Relaxed structures from a DFT study of Co on C's site in C (Fd-3m)

They can include metastable forms and reference structures, such as a clean host or a free molecule. Learned potentials proposed many of the starting structures, and made any amorphous part.

A periodic cell (C127Co, charge -3, net moment 2 μB), relaxed in HSE06:
128
Lattice="7.1195 -7.1195 0 7.1195 0 7.1195 0 -7.1195 7.1195" pbc="T T T"
C 4.879 -3.99 1.324
C 3.133 -2.245 1.326
C 6.561 -5.678 1.443
C 1.466 -0.608 1.5
C 7.585 -8.474 2.245
C 5.771 -6.649 2.236
C 4.001 -4.893 2.226
C 2.222 -3.119 2.228
C 6.677 -7.562 3.108
C 4.879 -5.795 3.129
C 8.451 -5.788 3.111
C 3.111 -4.007 3.11
C 6.682 -3.989 3.13
C 1.322 -2.25 3.14
C 4.895 -2.223 3.112
C 3.133 -0.436 3.135
C 7.574 -10.234 4.004
C 9.342 -8.457 4.009
C 5.786 -8.45 4.003
C 4.005 -6.667 4
C 7.561 -6.675 4
C 2.223 -4.891 3.999
C 5.779 -4.893 4.006
C 4 -3.114 4.004
C 6.675 -9.344 4.893
C 4.893 -7.564 4.893
C 8.452 -7.563 4.894
C 3.133 -5.793 4.873
C 6.674 -5.785 4.893
C 10.235 -5.785 4.894
C 1.322 -3.978 4.868
C 4.896 -4.005 4.896
C 8.455 -4.004 4.893
C 3.111 -2.221 4.897
C 6.682 -2.24 4.878
C 4.879 -0.434 4.879
C 7.585 -11.993 5.762
C 5.787 -10.234 5.788
C 9.341 -10.229 5.78
C 7.562 -8.454 5.784
C 11.12 -8.455 5.782
C 3.998 -8.45 5.788
C 5.78 -6.673 5.784
C 9.342 -6.675 5.785
C 2.238 -6.645 5.758
C 4.004 -4.892 5.781
C 7.561 -4.893 5.783
C 5.779 -3.116 5.782
C 1.468 -5.619 6.506
C 6.561 -0.551 6.565
C 6.678 -11.13 6.676
C 4.893 -9.345 6.673
C 8.453 -9.343 6.675
C 3.104 -7.561 6.676
C 6.672 -7.564 6.673
C 10.236 -7.564 6.674
C 4.891 -5.785 6.674
C 8.453 -5.783 6.672
C 12.021 -5.788 6.678
C 3.133 -3.983 6.682
C 6.673 -4.003 6.674
C 10.236 -4.005 6.675
C 4.879 -2.239 6.684
C 8.451 -2.221 6.677
C 9.358 -11.988 7.534
C 12.89 -8.466 7.538
Co 7.662 -13.792 7.562
C 5.771 -12.002 7.589
C 4.004 -10.237 7.57
C 7.562 -10.237 7.563
C 11.124 -10.23 7.557
C 2.239 -8.479 7.593
C 5.78 -8.454 7.564
C 9.342 -8.453 7.563
C 3.993 -6.674 7.564
C 7.561 -6.674 7.563
C 11.127 -6.674 7.564
C 5.78 -4.894 7.563
C 9.342 -4.895 7.564
C 7.562 -3.111 7.564
C 8.451 -11.127 8.45
C 12.022 -7.56 8.45
C 6.673 -9.345 8.453
C 10.236 -9.343 8.453
C 4.891 -7.564 8.453
C 8.453 -7.565 8.455
C 3.104 -5.787 8.45
C 6.672 -5.784 8.454
C 10.236 -5.784 8.453
C 4.892 -4.004 8.454
C 8.453 -4.005 8.453
C 6.678 -2.218 8.451
C 11.117 -12.018 9.339
C 5.779 -10.232 9.345
C 9.338 -10.234 9.338
C 12.907 -10.233 9.339
C 4.004 -8.456 9.346
C 7.561 -8.455 9.344
C 11.125 -8.449 9.339
C 5.78 -6.675 9.344
C 9.342 -6.673 9.342
C 7.562 -4.895 9.343
C 9.357 -13.822 9.368
C 7.536 -11.998 9.36
C 10.231 -11.124 10.232
C 8.455 -9.345 10.234
C 12.016 -9.342 10.231
C 6.674 -7.564 10.235
C 10.236 -7.562 10.233
C 4.893 -5.784 10.234
C 8.453 -5.785 10.233
C 6.675 -4.004 10.234
C 11.124 -13.801 11.127
C 9.339 -12.018 11.123
C 12.906 -12.018 11.124
C 7.558 -10.234 11.123
C 11.123 -10.233 11.123
C 5.779 -8.455 11.121
C 9.339 -8.449 11.124
C 7.562 -6.673 11.127
C 12.016 -11.125 12.015
C 10.231 -9.343 12.015
C 8.451 -7.561 12.016
C 6.678 -5.786 12.019
C 12.891 -13.819 12.891
C 11.125 -12.019 12.908
C 9.338 -10.233 12.908
C 7.536 -8.469 12.887

A periodic cell (C127Co, charge -1), relaxed in HSE06:
128
Lattice="7.1195 -7.1195 0 7.1195 0 7.1195 0 -7.1195 7.1195" pbc="T T T"
C 4.898 -3.997 1.333
C 3.134 -2.245 1.342
C 6.63 -5.735 1.388
C 1.406 -0.642 1.546
C 5.787 -6.665 2.237
C 4.012 -4.894 2.226
C 2.228 -3.124 2.237
C 7.572 -8.521 2.301
C 6.676 -7.572 3.131
C 4.898 -5.787 3.123
C 8.455 -5.788 3.126
C 3.126 -4.005 3.114
C 6.681 -3.992 3.128
C 4.903 -2.221 3.119
C 3.136 -0.445 3.145
C 1.33 -2.262 3.16
C 7.567 -10.231 4.008
C 9.347 -8.458 4.023
C 5.779 -8.45 4.016
C 4.011 -6.665 4
C 7.563 -6.675 4.013
C 2.229 -4.882 3.994
C 5.788 -4.892 4.01
C 4.01 -3.11 4.009
C 6.673 -9.34 4.899
C 4.888 -7.559 4.902
C 8.457 -7.561 4.905
C 3.135 -5.778 4.872
C 6.676 -5.784 4.902
C 10.239 -5.781 4.902
C 1.33 -3.961 4.857
C 4.903 -4 4.898
C 8.457 -4.003 4.901
C 3.125 -2.216 4.904
C 6.683 -2.229 4.89
C 4.898 -0.434 4.894
C 7.572 -11.939 5.716
C 2.23 -6.635 5.748
C 5.779 -10.223 5.789
C 9.347 -10.217 5.78
C 3.99 -8.445 5.794
C 7.562 -8.449 5.79
C 11.133 -8.447 5.791
C 5.779 -6.67 5.791
C 9.348 -6.672 5.791
C 4.009 -4.886 5.782
C 7.564 -4.893 5.791
C 5.788 -3.11 5.788
C 1.407 -5.579 6.47
C 6.63 -0.487 6.629
C 6.676 -11.109 6.667
C 4.888 -9.337 6.68
C 8.457 -9.335 6.677
C 3.093 -7.551 6.687
C 6.673 -7.559 6.679
C 10.242 -7.558 6.681
C 4.889 -5.781 6.678
C 8.458 -5.782 6.679
C 12.027 -5.781 6.678
C 3.135 -3.976 6.673
C 6.675 -4.003 6.681
C 10.239 -4.004 6.68
C 4.898 -2.225 6.685
C 8.455 -2.228 6.685
C 9.349 -11.972 7.532
Co 7.801 -13.79 7.568
C 5.788 -12.004 7.573
C 4.01 -10.238 7.573
C 7.562 -10.227 7.564
C 11.13 -10.223 7.563
C 2.228 -8.488 7.603
C 12.908 -8.457 7.562
C 5.78 -8.448 7.568
C 9.347 -8.448 7.567
C 3.989 -6.67 7.569
C 7.563 -6.67 7.569
C 11.136 -6.671 7.568
C 5.779 -4.893 7.568
C 9.347 -4.894 7.569
C 7.562 -3.115 7.573
C 3.091 -5.79 8.45
C 8.454 -11.115 8.451
C 6.675 -9.338 8.455
C 10.239 -9.338 8.457
C 4.889 -7.561 8.458
C 8.458 -7.559 8.457
C 12.028 -7.56 8.458
C 6.673 -5.781 8.457
C 10.243 -5.783 8.455
C 4.889 -4.005 8.457
C 8.457 -4.005 8.459
C 6.676 -2.231 8.469
C 11.109 -12.017 9.342
C 5.788 -10.23 9.347
C 9.341 -10.228 9.343
C 12.899 -10.237 9.347
C 7.564 -8.449 9.345
C 11.128 -8.448 9.345
C 5.78 -6.671 9.345
C 9.347 -6.669 9.345
C 7.563 -4.892 9.346
C 9.35 -13.827 9.39
C 7.56 -12.002 9.358
C 4.009 -8.456 9.353
C 10.229 -11.122 10.236
C 8.457 -9.338 10.235
C 12.013 -9.342 10.239
C 6.675 -7.559 10.235
C 10.239 -7.559 10.234
C 4.889 -5.782 10.234
C 8.457 -5.78 10.233
C 6.673 -4.003 10.236
C 11.13 -13.795 11.136
C 9.342 -12.014 11.131
C 12.899 -12.011 11.121
C 7.567 -10.231 11.127
C 11.118 -10.23 11.128
C 5.788 -8.45 11.128
C 9.342 -8.446 11.124
C 7.562 -6.667 11.122
C 12.013 -11.119 12.016
C 10.229 -9.338 12.02
C 8.456 -7.553 12.01
C 6.677 -5.77 12.006
C 12.907 -13.796 12.9
C 11.128 -12.013 12.91
C 9.342 -10.234 12.912
C 7.562 -8.458 12.9

A periodic cell (C127Co, charge +1), relaxed in DD-RSH-CAM:
128
Lattice="7.1195 -7.1195 0 7.1195 0 7.1195 0 -7.1195 7.1195" pbc="T T T"
C 4.879 -3.988 1.339
C 3.129 -2.238 1.339
C 6.564 -5.669 1.45
C 1.44 -0.546 1.435
C 7.57 -8.476 2.246
C 5.763 -6.672 2.247
C 3.998 -4.893 2.227
C 2.225 -3.119 2.227
C 6.678 -7.564 3.124
C 4.879 -5.781 3.132
C 8.456 -5.786 3.124
C 3.115 -4.004 3.115
C 6.669 -3.989 3.131
C 1.337 -2.239 3.129
C 4.895 -2.224 3.114
C 3.129 -0.448 3.128
C 7.566 -10.234 4.005
C 5.784 -8.455 4.007
C 9.344 -8.456 4.009
C 4.003 -6.675 4.006
C 7.564 -6.674 4.01
C 2.225 -4.893 4
C 5.781 -4.893 4.011
C 4.004 -3.115 4.005
C 6.678 -9.343 4.896
C 4.897 -7.564 4.896
C 8.456 -7.565 4.898
C 3.129 -5.781 4.881
C 6.675 -5.784 4.898
C 10.235 -5.786 4.896
C 1.337 -3.99 4.88
C 4.895 -4.005 4.895
C 8.455 -4.006 4.896
C 3.115 -2.225 4.895
C 6.669 -2.24 4.879
C 4.879 -0.448 4.878
C 7.57 -11.993 5.763
C 5.784 -10.232 5.783
C 9.344 -10.229 5.783
C 4.007 -8.455 5.784
C 7.564 -8.453 5.785
C 11.118 -8.456 5.783
C 2.245 -6.672 5.766
C 5.785 -6.675 5.786
C 9.343 -6.674 5.786
C 4.009 -4.894 5.784
C 7.564 -4.896 5.786
C 5.782 -3.121 5.783
C 1.439 -5.683 6.574
C 6.564 -0.56 6.56
C 6.678 -11.115 6.675
C 4.897 -9.343 6.675
C 8.456 -9.341 6.674
C 3.125 -7.563 6.675
C 6.676 -7.564 6.675
C 10.233 -7.565 6.674
C 4.899 -5.784 6.675
C 8.455 -5.785 6.675
C 12.006 -5.786 6.676
C 3.13 -3.991 6.67
C 6.676 -4.008 6.674
C 10.235 -4.005 6.676
C 4.879 -2.241 6.671
C 8.456 -2.234 6.676
Co 7.54 -13.794 7.565
C 5.764 -11.992 7.565
C 9.364 -11.996 7.564
C 4.003 -10.233 7.563
C 7.564 -10.229 7.564
C 11.122 -10.235 7.566
C 2.244 -8.473 7.565
C 5.785 -8.453 7.564
C 9.343 -8.453 7.565
C 12.883 -8.476 7.564
C 4.009 -6.674 7.564
C 7.564 -6.674 7.564
C 11.119 -6.674 7.564
C 5.785 -4.895 7.565
C 9.343 -4.896 7.564
C 7.564 -3.12 7.565
C 8.456 -11.115 8.453
C 6.676 -9.341 8.454
C 10.234 -9.343 8.454
C 4.899 -7.564 8.455
C 8.455 -7.564 8.454
C 12.006 -7.562 8.453
C 3.125 -5.785 8.454
C 6.676 -5.785 8.454
C 10.232 -5.784 8.455
C 4.897 -4.005 8.454
C 8.456 -4.007 8.455
C 6.678 -2.234 8.454
C 11.127 -12.013 9.345
C 5.782 -10.228 9.346
C 9.345 -10.232 9.345
C 12.903 -10.236 9.346
C 4.009 -8.455 9.346
C 7.564 -8.453 9.343
C 11.122 -8.455 9.345
C 5.785 -6.674 9.343
C 9.343 -6.675 9.343
C 7.564 -4.895 9.343
C 9.364 -13.796 9.363
C 7.568 -11.994 9.364
C 10.236 -11.124 10.234
C 8.456 -9.342 10.233
C 12.016 -9.344 10.234
C 6.675 -7.564 10.231
C 10.235 -7.563 10.233
C 4.897 -5.785 10.233
C 8.456 -5.784 10.231
C 6.678 -4.005 10.234
C 11.123 -13.793 11.123
C 9.345 -12.013 11.127
C 12.903 -12.013 11.122
C 7.568 -10.234 11.124
C 11.124 -10.234 11.124
C 5.782 -8.455 11.118
C 9.345 -8.455 11.122
C 7.564 -6.674 11.119
C 12.016 -11.124 12.014
C 10.236 -9.344 12.014
C 8.456 -7.562 12.005
C 6.678 -5.785 12.005
C 12.883 -13.796 12.881
C 11.121 -12.013 12.903
C 9.345 -10.237 12.903
C 7.568 -8.474 12.884

A periodic cell (C127Co, net moment 1 μB), relaxed in DD-RSH-CAM:
128
Lattice="7.1195 -7.1195 0 7.1195 0 7.1195 0 -7.1195 7.1195" pbc="T T T"
C 4.888 -3.991 1.333
C 3.132 -2.241 1.339
C 6.58 -5.689 1.432
C 1.425 -0.598 1.497
C 5.773 -6.669 2.245
C 4.007 -4.893 2.226
C 2.228 -3.121 2.232
C 7.577 -8.5 2.276
C 6.679 -7.569 3.129
C 4.888 -5.786 3.128
C 8.456 -5.787 3.127
C 3.121 -4.005 3.113
C 6.677 -3.99 3.129
C 1.332 -2.25 3.144
C 4.9 -2.222 3.116
C 3.133 -0.444 3.137
C 7.57 -10.231 4.006
C 5.781 -8.453 4.012
C 9.347 -8.457 4.016
C 4.007 -6.669 4.003
C 7.563 -6.675 4.013
C 2.228 -4.886 3.996
C 5.785 -4.892 4.01
C 4.008 -3.112 4.006
C 6.676 -9.341 4.897
C 4.892 -7.561 4.899
C 8.458 -7.563 4.901
C 3.133 -5.78 4.875
C 6.676 -5.783 4.9
C 10.238 -5.783 4.898
C 1.331 -3.974 4.867
C 4.9 -4.002 4.896
C 8.456 -4.003 4.898
C 3.121 -2.219 4.899
C 6.677 -2.235 4.883
C 4.889 -0.438 4.884
C 7.577 -11.963 5.736
C 5.781 -10.226 5.785
C 9.346 -10.222 5.78
C 7.563 -8.45 5.787
C 11.127 -8.451 5.786
C 3.996 -8.448 5.789
C 5.782 -6.672 5.788
C 9.345 -6.672 5.788
C 2.238 -6.65 5.753
C 4.01 -4.888 5.781
C 7.564 -4.894 5.788
C 5.785 -3.115 5.785
C 1.425 -5.626 6.514
C 6.58 -0.536 6.578
C 6.679 -11.11 6.668
C 4.893 -9.338 6.676
C 8.458 -9.337 6.674
C 3.107 -7.554 6.682
C 6.675 -7.561 6.676
C 10.238 -7.562 6.676
C 4.894 -5.781 6.675
C 8.457 -5.783 6.677
C 12.015 -5.783 6.676
C 3.132 -3.983 6.672
C 6.675 -4.005 6.676
C 10.237 -4.003 6.677
C 4.889 -2.233 6.679
C 8.455 -2.231 6.681
C 9.356 -11.982 7.544
Co 7.638 -13.792 7.565
C 5.774 -11.995 7.567
C 4.007 -10.234 7.568
C 7.563 -10.226 7.563
C 11.126 -10.229 7.562
C 2.236 -8.481 7.587
C 5.782 -8.45 7.565
C 12.894 -8.468 7.564
C 9.345 -8.45 7.565
C 4 -6.672 7.566
C 7.564 -6.672 7.566
C 11.125 -6.671 7.566
C 5.782 -4.894 7.566
C 9.345 -4.894 7.566
C 7.563 -3.119 7.568
C 3.107 -5.789 8.449
C 8.455 -11.113 8.45
C 6.676 -9.338 8.455
C 10.237 -9.34 8.454
C 4.894 -7.562 8.456
C 8.457 -7.561 8.454
C 12.015 -7.56 8.455
C 6.675 -5.783 8.454
C 10.238 -5.782 8.456
C 4.893 -4.005 8.454
C 8.458 -4.006 8.457
C 6.679 -2.234 8.463
C 11.116 -12.015 9.342
C 5.785 -10.228 9.345
C 9.344 -10.229 9.343
C 12.901 -10.237 9.346
C 4.01 -8.455 9.35
C 11.124 -8.451 9.345
C 7.564 -8.45 9.343
C 5.782 -6.671 9.343
C 9.345 -6.671 9.343
C 7.563 -4.893 9.343
C 9.358 -13.814 9.378
C 7.565 -11.997 9.362
C 10.232 -11.123 10.234
C 8.456 -9.34 10.233
C 12.015 -9.342 10.236
C 6.675 -7.561 10.231
C 10.238 -7.56 10.233
C 4.892 -5.783 10.232
C 8.458 -5.78 10.23
C 6.677 -4.002 10.235
C 11.126 -13.795 11.128
C 9.344 -12.013 11.129
C 12.901 -12.01 11.119
C 7.567 -10.232 11.125
C 11.121 -10.232 11.125
C 5.785 -8.452 11.122
C 9.344 -8.45 11.122
C 7.563 -6.669 11.117
C 12.015 -11.121 12.014
C 10.232 -9.341 12.015
C 8.455 -7.556 12.004
C 6.679 -5.774 12.001
C 12.893 -13.792 12.886
C 11.124 -12.012 12.906
C 9.344 -10.234 12.907
C 7.565 -8.467 12.888

A periodic cell (C127Co, charge -1, net moment 2 μB), relaxed in DD-RSH-CAM:
128
Lattice="7.1195 -7.1195 0 7.1195 0 7.1195 0 -7.1195 7.1195" pbc="T T T"
C 4.874 -3.987 1.326
C 3.137 -2.243 1.328
C 6.515 -5.69 1.435
C 1.474 -0.588 1.473
C 5.745 -6.662 2.249
C 3.998 -4.893 2.226
C 2.227 -3.118 2.227
C 7.59 -8.481 2.252
C 6.677 -7.565 3.115
C 4.874 -5.794 3.132
C 8.454 -5.795 3.112
C 3.114 -4.006 3.112
C 6.675 -3.996 3.123
C 1.328 -2.244 3.134
C 4.899 -2.224 3.114
C 3.138 -0.44 3.134
C 7.573 -10.234 4.004
C 5.785 -8.454 4.004
C 9.347 -8.457 4.009
C 4.003 -6.669 4.002
C 7.561 -6.676 4.003
C 2.227 -4.891 3.998
C 5.779 -4.895 4.006
C 4.004 -3.114 4.004
C 6.677 -9.346 4.892
C 4.896 -7.564 4.892
C 8.455 -7.566 4.894
C 3.138 -5.791 4.873
C 6.674 -5.784 4.894
C 10.232 -5.785 4.891
C 1.328 -3.985 4.873
C 4.899 -4.003 4.895
C 8.453 -4.004 4.893
C 3.115 -2.223 4.896
C 6.678 -2.23 4.887
C 4.879 -0.435 4.88
C 7.59 -11.988 5.753
C 5.785 -10.236 5.784
C 9.346 -10.23 5.78
C 4.006 -8.453 5.785
C 7.563 -8.455 5.783
C 11.12 -8.454 5.783
C 5.785 -6.675 5.784
C 9.34 -6.674 5.783
C 2.257 -6.649 5.753
C 4.012 -4.891 5.779
C 7.562 -4.894 5.784
C 5.782 -3.113 5.785
C 1.473 -5.653 6.522
C 6.541 -0.528 6.583
C 6.678 -11.127 6.673
C 4.896 -9.346 6.673
C 8.454 -9.344 6.672
C 3.122 -7.562 6.675
C 6.676 -7.566 6.673
C 10.23 -7.565 6.673
C 4.899 -5.783 6.672
C 8.454 -5.784 6.673
C 12 -5.781 6.673
C 3.137 -3.986 6.677
C 6.675 -4.003 6.674
C 10.232 -4.002 6.674
C 4.879 -2.236 6.682
C 8.456 -2.221 6.683
C 9.372 -11.992 7.537
Co 7.594 -13.78 7.576
C 5.746 -11.993 7.576
C 4.003 -10.235 7.569
C 7.561 -10.237 7.561
C 11.124 -10.232 7.56
C 2.256 -8.48 7.589
C 5.784 -8.455 7.563
C 9.34 -8.455 7.563
C 12.875 -8.469 7.557
C 4.008 -6.675 7.563
C 7.562 -6.674 7.563
C 11.114 -6.674 7.564
C 5.785 -4.894 7.564
C 9.34 -4.893 7.564
C 7.562 -3.113 7.565
C 8.452 -11.129 8.443
C 6.675 -9.345 8.453
C 10.231 -9.347 8.453
C 4.899 -7.565 8.454
C 8.453 -7.565 8.453
C 12 -7.564 8.457
C 3.121 -5.788 8.45
C 6.675 -5.784 8.454
C 10.23 -5.783 8.454
C 4.897 -4.003 8.453
C 8.455 -4.003 8.455
C 6.679 -2.223 8.455
C 7.548 -12.012 9.348
C 11.124 -12.016 9.341
C 5.78 -10.233 9.343
C 9.338 -10.239 9.34
C 12.905 -10.233 9.343
C 4.012 -8.458 9.347
C 7.562 -8.455 9.343
C 11.114 -8.455 9.344
C 5.784 -6.674 9.344
C 9.34 -6.674 9.343
C 7.563 -4.893 9.343
C 9.374 -13.82 9.37
C 10.232 -11.126 10.231
C 8.453 -9.345 10.233
C 12.013 -9.344 10.232
C 6.675 -7.564 10.234
C 10.232 -7.563 10.235
C 4.896 -5.784 10.234
C 8.455 -5.783 10.232
C 6.677 -4.002 10.234
C 11.124 -13.798 11.125
C 9.338 -12.016 11.12
C 12.904 -12.013 11.122
C 7.56 -10.233 11.124
C 11.121 -10.234 11.123
C 5.781 -8.452 11.123
C 9.339 -8.453 11.124
C 7.563 -6.672 11.123
C 12.013 -11.125 12.013
C 10.233 -9.343 12.014
C 8.457 -7.555 12.013
C 6.678 -5.782 12.011
C 12.873 -13.8 12.883
C 11.114 -12.013 12.902
C 9.339 -10.231 12.905
C 7.555 -8.454 12.901

A periodic cell (C127Co, charge -2, net moment 3 μB), relaxed in DD-RSH-CAM:
128
Lattice="7.1195 -7.1195 0 7.1195 0 7.1195 0 -7.1195 7.1195" pbc="T T T"
C 4.879 -3.981 1.33
C 3.138 -2.24 1.33
C 6.541 -5.644 1.476
C 1.476 -0.578 1.477
C 4.002 -4.889 2.231
C 2.229 -3.116 2.23
C 7.595 -8.474 2.252
C 5.763 -6.644 2.253
C 6.683 -7.557 3.117
C 4.879 -5.79 3.139
C 8.456 -5.784 3.118
C 3.117 -4.003 3.117
C 6.687 -3.981 3.138
C 1.33 -2.24 3.138
C 4.9 -2.219 3.117
C 3.138 -0.432 3.137
C 7.574 -10.23 4.008
C 9.348 -8.452 4.013
C 5.791 -8.447 4.007
C 4.007 -6.665 4.008
C 7.567 -6.67 4.008
C 2.229 -4.889 4.004
C 5.785 -4.889 4.014
C 4.007 -3.111 4.008
C 6.68 -9.341 4.898
C 4.899 -7.56 4.898
C 8.459 -7.56 4.899
C 3.138 -5.789 4.88
C 6.679 -5.781 4.899
C 10.239 -5.781 4.898
C 1.33 -3.981 4.879
C 4.9 -4.003 4.9
C 8.46 -4.001 4.898
C 3.117 -2.219 4.9
C 6.687 -2.241 4.879
C 4.879 -0.432 4.878
C 7.595 -11.987 5.764
C 5.791 -10.231 5.791
C 9.348 -10.226 5.786
C 11.121 -8.453 5.786
C 4.007 -8.447 5.791
C 7.568 -8.45 5.789
C 5.787 -6.67 5.789
C 9.346 -6.671 5.789
C 2.251 -6.644 5.764
C 4.012 -4.889 5.786
C 7.567 -4.891 5.788
C 5.785 -3.116 5.786
C 1.476 -5.643 6.54
C 6.541 -0.578 6.541
C 6.683 -11.122 6.682
C 4.899 -9.341 6.678
C 8.459 -9.339 6.679
C 3.119 -7.558 6.681
C 6.679 -7.561 6.678
C 10.238 -7.561 6.678
C 4.9 -5.781 6.678
C 8.459 -5.78 6.678
C 12.02 -5.784 6.682
C 3.138 -3.982 6.687
C 6.679 -4.002 6.678
C 10.239 -4.001 6.679
C 4.879 -2.241 6.687
C 8.456 -2.22 6.681
C 9.371 -11.986 7.541
C 12.882 -8.475 7.542
Co 7.567 -13.79 7.568
C 5.763 -11.986 7.594
C 4.007 -10.231 7.574
C 7.567 -10.231 7.569
C 11.126 -10.23 7.562
C 2.252 -8.474 7.595
C 5.787 -8.45 7.569
C 9.347 -8.45 7.568
C 4.007 -6.671 7.568
C 7.567 -6.671 7.568
C 11.128 -6.671 7.568
C 5.788 -4.891 7.568
C 9.347 -4.891 7.568
C 7.567 -3.11 7.568
C 8.456 -11.121 8.455
C 6.679 -9.339 8.458
C 10.239 -9.34 8.458
C 4.9 -7.56 8.458
C 8.459 -7.561 8.459
C 12.02 -7.557 8.454
C 3.119 -5.784 8.455
C 6.679 -5.781 8.458
C 10.238 -5.781 8.458
C 4.899 -4 8.458
C 8.459 -4.002 8.458
C 6.683 -2.219 8.454
C 11.127 -12.013 9.345
C 5.785 -10.225 9.35
C 9.344 -10.231 9.345
C 12.911 -10.229 9.345
C 4.012 -8.452 9.35
C 7.567 -8.45 9.348
C 11.128 -8.447 9.345
C 5.787 -6.671 9.348
C 9.347 -6.67 9.347
C 7.568 -4.891 9.347
C 9.371 -13.817 9.372
C 7.542 -11.985 9.373
C 10.238 -11.122 10.237
C 8.46 -9.341 10.238
C 12.021 -9.339 10.236
C 6.679 -7.561 10.237
C 10.239 -7.56 10.238
C 4.899 -5.781 10.239
C 8.459 -5.781 10.237
C 6.68 -4.001 10.238
C 11.126 -13.796 11.128
C 9.344 -12.014 11.127
C 12.911 -12.013 11.129
C 7.563 -10.23 11.128
C 11.128 -10.23 11.128
C 5.785 -8.452 11.123
C 9.344 -8.447 11.129
C 7.567 -6.671 11.129
C 12.021 -11.122 12.02
C 10.238 -9.339 12.019
C 8.456 -7.558 12.019
C 6.683 -5.785 12.019
C 12.882 -13.816 12.884
C 11.128 -12.014 12.911
C 9.344 -10.23 12.911
C 7.542 -8.475 12.883

A periodic cell (C127Co, charge -3, net moment 2 μB), relaxed in DD-RSH-CAM:
128
Lattice="7.1195 -7.1195 0 7.1195 0 7.1195 0 -7.1195 7.1195" pbc="T T T"
C 4.875 -3.984 1.324
C 3.133 -2.242 1.325
C 6.536 -5.65 1.474
C 1.47 -0.581 1.473
C 7.589 -8.473 2.245
C 3.998 -4.895 2.225
C 2.224 -3.118 2.229
C 5.76 -6.646 2.25
C 6.681 -7.559 3.11
C 4.872 -5.794 3.135
C 8.451 -5.788 3.113
C 3.113 -4.004 3.113
C 6.683 -3.985 3.134
C 1.331 -2.249 3.134
C 4.897 -2.225 3.111
C 3.135 -0.435 3.133
C 7.576 -10.234 4.004
C 5.787 -8.452 4.003
C 9.345 -8.458 4.009
C 4 -6.667 4.004
C 7.563 -6.674 4.003
C 2.225 -4.89 3.998
C 5.779 -4.891 4.009
C 4 -3.114 4.004
C 6.677 -9.347 4.893
C 4.894 -7.563 4.894
C 8.454 -7.561 4.896
C 3.135 -5.793 4.874
C 6.674 -5.785 4.894
C 10.236 -5.786 4.895
C 1.331 -3.979 4.874
C 4.897 -4.004 4.897
C 8.455 -4.004 4.895
C 3.113 -2.225 4.895
C 6.683 -2.244 4.874
C 4.872 -0.435 4.873
C 7.589 -11.994 5.762
C 5.788 -10.234 5.784
C 9.343 -10.23 5.779
C 4.004 -8.45 5.785
C 7.565 -8.452 5.785
C 11.118 -8.453 5.783
C 5.784 -6.674 5.782
C 9.342 -6.676 5.782
C 2.247 -6.648 5.758
C 4.007 -4.891 5.781
C 7.562 -4.895 5.784
C 5.778 -3.12 5.78
C 1.47 -5.648 6.534
C 6.536 -0.579 6.534
C 6.68 -11.128 6.677
C 4.896 -9.344 6.674
C 8.454 -9.344 6.675
C 3.114 -7.561 6.677
C 6.676 -7.563 6.673
C 10.236 -7.563 6.673
C 4.895 -5.784 6.674
C 8.457 -5.784 6.674
C 12.018 -5.788 6.678
C 3.133 -3.986 6.682
C 6.674 -4.004 6.673
C 10.235 -4.006 6.674
C 4.875 -2.245 6.683
C 8.453 -2.223 6.676
C 9.365 -11.99 7.537
C 12.88 -8.475 7.537
Co 7.564 -13.794 7.564
C 5.761 -11.992 7.59
C 4.002 -10.233 7.57
C 7.564 -10.236 7.564
C 11.121 -10.235 7.557
C 2.246 -8.477 7.59
C 5.784 -8.456 7.564
C 9.343 -8.454 7.563
C 4.001 -6.674 7.564
C 7.563 -6.674 7.564
C 11.123 -6.674 7.564
C 5.784 -4.892 7.563
C 9.343 -4.894 7.564
C 7.564 -3.112 7.564
C 12.019 -7.559 8.449
C 8.453 -11.125 8.451
C 6.674 -9.344 8.454
C 10.235 -9.342 8.453
C 4.895 -7.564 8.454
C 8.457 -7.564 8.453
C 3.114 -5.787 8.451
C 6.676 -5.785 8.454
C 10.236 -5.785 8.454
C 4.896 -4.004 8.453
C 8.454 -4.004 8.452
C 6.68 -2.22 8.45
C 11.124 -12.017 9.342
C 5.779 -10.228 9.347
C 9.34 -10.234 9.342
C 12.907 -10.234 9.343
C 4.007 -8.457 9.346
C 7.562 -8.453 9.343
C 11.123 -8.448 9.339
C 5.784 -6.674 9.345
C 9.342 -6.672 9.345
C 7.565 -4.896 9.342
C 9.366 -13.82 9.369
C 7.536 -11.992 9.369
C 10.234 -11.126 10.232
C 8.455 -9.344 10.232
C 12.017 -9.341 10.231
C 6.674 -7.563 10.233
C 10.236 -7.562 10.232
C 4.894 -5.785 10.233
C 8.454 -5.787 10.231
C 6.677 -4.002 10.234
C 11.12 -13.801 11.123
C 9.34 -12.016 11.124
C 12.906 -12.016 11.124
C 7.558 -10.234 11.123
C 11.124 -10.234 11.123
C 5.779 -8.457 11.118
C 9.34 -8.451 11.123
C 7.563 -6.674 11.124
C 12.017 -11.126 12.015
C 10.234 -9.342 12.014
C 8.451 -7.56 12.015
C 6.681 -5.789 12.017
C 12.879 -13.821 12.877
C 11.123 -12.019 12.907
C 9.341 -10.234 12.904
C 7.536 -8.476 12.878
